Relaxed structures: Sr3VSi2O8

One point defect at a time was put into Sr3VSi2O8: Sr vacancy (6-fold site); Sr vacancy (23-fold site). The perfect cell has 42 atoms. Its lattice was held, and the atoms relaxed.

A neutral Sr vacancy (6-fold site) in Sr3VSi2O8 (P-3m1), 42-atom cell, spin-polarized, relaxed in r2SCAN:
{"group": "R-3", "cell": {"a": 9.466, "c": 20.932}, "sites": [["O", "18f", 0.0014, 0.8262, 0.4347], ["O", "18f", 0.0102, 0.1853, 0.8917], ["O", "18f", 0.0125, 0.7239, 0.6705], ["O", "18f", 0.0135, 0.1755, 0.2177], ["Si", "18f", 0.0004, 0.6794, 0.7442], ["Sr", "6c", 0, 0, 0.3342], ["Sr", "18f", 0.0047, 0.3473, 0.7731], ["V", "3b", 0, 0, 0.5], ["V", "6c", 0, 0, 0.1602]]}

A neutral Sr vacancy (6-fold site) in Sr3VSi2O8 (P-3m1), 42-atom cell, spin-polarized, relaxed in PBEsol:
{"group": "R-3", "cell": {"a": 9.391, "c": 20.859}, "sites": [["O", "18f", 0.0022, 0.8302, 0.4362], ["O", "18f", 0.006, 0.1827, 0.8907], ["O", "18f", 0.0071, 0.712, 0.6681], ["O", "18f", 0.0101, 0.1729, 0.2204], ["Si", "18f", 0.0009, 0.3244, 0.2569], ["Sr", "6c", 0, 0, 0.3336], ["Sr", "18f", 0.0056, 0.3265, 0.1085], ["V", "3b", 0, 0, 0.5], ["V", "6c", 0, 0, 0.1618]]}

A neutral Sr vacancy (23-fold site) in Sr3VSi2O8 (P-3m1), 42-atom cell, spin-polarized, relaxed in r2SCAN (doubtful: the result may have an error that comes from the set-up or the analysis):
{"group": "R3", "cell": {"a": 9.466, "c": 20.932}, "sites": [["O", "3a", 0, 0, 0.3292], ["O", "3a", 0, 0, 0.6668], ["O", "3a", 0, 0, 0.9977], ["O", "9b", 0.0071, 0.8435, 0.8912], ["O", "9b", 0.0117, 0.4969, 0.7766], ["O", "9b", 0.0295, 0.3625, 0.0012], ["O", "9b", 0.1627, 0.1573, 0.2234], ["O", "9b", 0.1631, 0.3446, 0.4435], ["O", "9b", 0.1648, 0.3337, 0.7661], ["O", "9b", 0.1663, 0.1631, 0.5647], ["Si", "3a", 0, 0, 0.2535], ["Si", "3a", 0, 0, 0.5906], ["Si", "3a", 0, 0, 0.9222], ["Si", "9b", 0.0019, 0.335, 0.0766], ["Sr", "3a", 0, 0, 0.108], ["Sr", "3a", 0, 0, 0.776], ["Sr", "9b", 0.0024, 0.716, 0.3382], ["Sr", "9b", 0.0061, 0.3255, 0.5555], ["V", "9b", 0.0029, 0.667, 0.1655]]}

A neutral Sr vacancy (23-fold site) in Sr3VSi2O8 (P-3m1), 42-atom cell, spin-polarized, relaxed in PBEsol (doubtful: the result may have an error that comes from the set-up or the analysis):
{"group": "R3", "cell": {"a": 9.391, "c": 20.859}, "sites": [["O", "3a", 0, 0, 0.3308], ["O", "3a", 0, 0, 0.6672], ["O", "3a", 0, 0, 0.9992], ["O", "9b", 0.0066, 0.8417, 0.8916], ["O", "9b", 0.0121, 0.4988, 0.7763], ["O", "9b", 0.0289, 0.3616, 0.0001], ["O", "9b", 0.1639, 0.1591, 0.2239], ["O", "9b", 0.1651, 0.3451, 0.4429], ["O", "9b", 0.1663, 0.3335, 0.7669], ["O", "9b", 0.1681, 0.165, 0.564], ["Si", "3a", 0, 0, 0.2545], ["Si", "3a", 0, 0, 0.5903], ["Si", "3a", 0, 0, 0.9231], ["Si", "9b", 0.0019, 0.3349, 0.0761], ["Sr", "3a", 0, 0, 0.1092], ["Sr", "3a", 0, 0, 0.7764], ["Sr", "9b", 0.0023, 0.7157, 0.3383], ["Sr", "9b", 0.006, 0.3262, 0.5546], ["V", "9b", 0.0016, 0.6668, 0.1657]]}
